FePdNi2 (Pmm2)

The starting structure is that of Ni3Fe (Pm-3m), with 1/3 of the Ni replaced by Pd in one ordered arrangement.

How was it computed?
Structure relaxed by PBEsol in the program VASP. Relaxed separately: the machine-learned potential PET-OMat-S.

Computing times, on virtual CPUs of a shared AMD EPYC server
Method | k-points | One run
PBEsol (VASP) | 10×10×5 | 2.7 min on 8 CPUs
PET-OMat-S | n/a | under 1 s on 1 CPU
One run is the wall time to compute the 8-atom cell from scratch, at fixed geometry with those k-points, plus any analysis of its bands, orbitals and charges, which differs between methods.

The density of states is a broadened average over interpolated bands, and can be 20% or more from the value at the Fermi level itself. The spins were started parallel, and another order may lie lower.

Where are the atoms?
The crystal is orthorhombic (Pmm2). Its primitive cell in POSCAR format:
FePdNi2
1.0
3.6293 0 0
0 3.6039 0
0 0 7.2066
Fe Ni Pd
2 4 2
Direct
0 0 0.989
0 0 0.5108
0.5 0 0.2612
0.5 0.5 0.5086
0.5 0 0.7397
0 0.5 0.7399
0.5 0.5 0.9908
0 0.5 0.2601

What is known of its stability?
At 0 K, PET-OMat-S finds no imaginary vibration in a supercell of 32 atoms.

What does the calculation predict?
Property | Method and value
Formation energy (eV/atom) | PBEsol gives −0.050, PET-OMat-S gives −0.063
Spin moment per atom (μB) | PBEsol gives 1.15
Volume per atom (Å³) | PBEsol gives 11.78, PET-OMat-S gives 12.26
Bulk modulus (GPa) | PET-OMat-S gives 137
Density of states at E_F (states/eV per atom) | PBEsol gives 0.79

It has no band gap in PBEsol, and the states at the Fermi level are mainly Ni d and Fe d.